Relaxed structures: ScRu

A uniaxial stress strained ScRu along [110]. Positive strain is tensile. The atoms and the rest of the lattice relaxed, so that the only stress is the imposed one.

ScRu (Pm-3m), relaxed in PW91 (Quantum ESPRESSO):
{"group": "Pm-3m", "cell": {"a": 3.208}, "sites": [["Ru", "1a", 0, 0, 0], ["Sc", "1b", 0.5, 0.5, 0.5]]}

ScRu (Pm-3m), -3% uniaxial strain along [110], relaxed in PBEsol (VASP):
{"group": "Cmmm", "cell": {"a": 4.347, "b": 4.544, "c": 3.194}, "sites": [["Ru", "2a", 0, 0, 0], ["Sc", "2c", 0, 0.5, 0.5]]}

ScRu (Pm-3m), -3% uniaxial strain along [110], relaxed in PBE (CP2K):
{"group": "Cmmm", "cell": {"a": 4.402, "b": 4.604, "c": 3.233}, "sites": [["Ru", "2a", 0, 0, 0], ["Sc", "2c", 0, 0.5, 0.5]]}

ScRu (Pm-3m), -1.5% uniaxial strain along [110], relaxed in PBEsol (VASP):
{"group": "Cmmm", "cell": {"a": 4.414, "b": 4.512, "c": 3.181}, "sites": [["Ru", "2a", 0, 0, 0], ["Sc", "2c", 0, 0.5, 0.5]]}

ScRu (Pm-3m), -1.5% uniaxial strain along [110], relaxed in PBE (CP2K):
{"group": "Cmmm", "cell": {"a": 4.47, "b": 4.571, "c": 3.22}, "sites": [["Ru", "2a", 0, 0, 0], ["Sc", "2c", 0, 0.5, 0.5]]}

ScRu (Pm-3m), +1.5% uniaxial strain along [110], relaxed in PBEsol (VASP):
{"group": "Cmmm", "cell": {"a": 4.452, "b": 4.549, "c": 3.159}, "sites": [["Ru", "2a", 0, 0, 0], ["Sc", "2c", 0, 0.5, 0.5]]}

ScRu (Pm-3m), +1.5% uniaxial strain along [110], relaxed in PBE (CP2K):
{"group": "Cmmm", "cell": {"a": 4.507, "b": 4.606, "c": 3.199}, "sites": [["Ru", "2a", 0, 0, 0], ["Sc", "2c", 0, 0.5, 0.5]]}

ScRu (Pm-3m), +3% uniaxial strain along [110], relaxed in PBEsol (VASP):
{"group": "Cmmm", "cell": {"a": 4.424, "b": 4.616, "c": 3.149}, "sites": [["Ru", "2a", 0, 0, 0], ["Sc", "2c", 0, 0.5, 0.5]]}

ScRu (Pm-3m), +3% uniaxial strain along [110], relaxed in PW91 (Quantum ESPRESSO):
{"group": "Cmmm", "cell": {"a": 4.474, "b": 4.673, "c": 3.191}, "sites": [["Ru", "2a", 0, 0, 0], ["Sc", "2c", 0, 0.5, 0.5]]}

ScRu (Pm-3m), +3% uniaxial strain along [110], relaxed in r2SCAN (our DFT code):
{"group": "Cmmm", "cell": {"a": 4.45, "b": 4.652, "c": 3.178}, "sites": [["Ru", "2a", 0, 0, 0], ["Sc", "2c", 0, 0.5, 0.5]]}

ScRu (Pm-3m), +3% uniaxial strain along [110], relaxed in PBE (CP2K):
{"group": "Cmmm", "cell": {"a": 4.477, "b": 4.674, "c": 3.19}, "sites": [["Ru", "2a", 0, 0, 0], ["Sc", "2c", 0, 0.5, 0.5]]}

ScRu (Pm-3m), +3% uniaxial strain along [110], other dimensions held, relaxed in PBEsol (VASP):
{"group": "Cmmm", "cell": {"a": 4.482, "b": 4.616, "c": 3.169}, "sites": [["Ru", "2a", 0, 0, 0], ["Sc", "2c", 0, 0.5, 0.5]]}

ScRu (Pm-3m), +3% uniaxial strain along [110], other dimensions held, relaxed in PBE (CP2K):
{"group": "Cmmm", "cell": {"a": 4.538, "b": 4.674, "c": 3.209}, "sites": [["Ru", "2a", 0, 0, 0], ["Sc", "2c", 0, 0.5, 0.5]]}
